Relaxed structures: ZrWO4F2

In ZrWO4F2, every W atom was replaced by Mo or Te. Each began in the structure of ZrWO4F2, and the atoms and the lattice relaxed within its symmetry.

ZrTeO4F2 (Pmmm), held on the lattice of ZrWO4F2, relaxed in PBE (VASP):
{"group": "Pmmm", "cell": {"a": 3.91, "b": 4.149, "c": 7.978}, "sites": [["F", "1e", 0, 0.5, 0], ["F", "1g", 0, 0.5, 0.5], ["O", "1b", 0.5, 0, 0], ["O", "1d", 0.5, 0, 0.5], ["O", "2q", 0, 0, 0.231], ["Te", "1a", 0, 0, 0], ["Zr", "1c", 0, 0, 0.5]]}
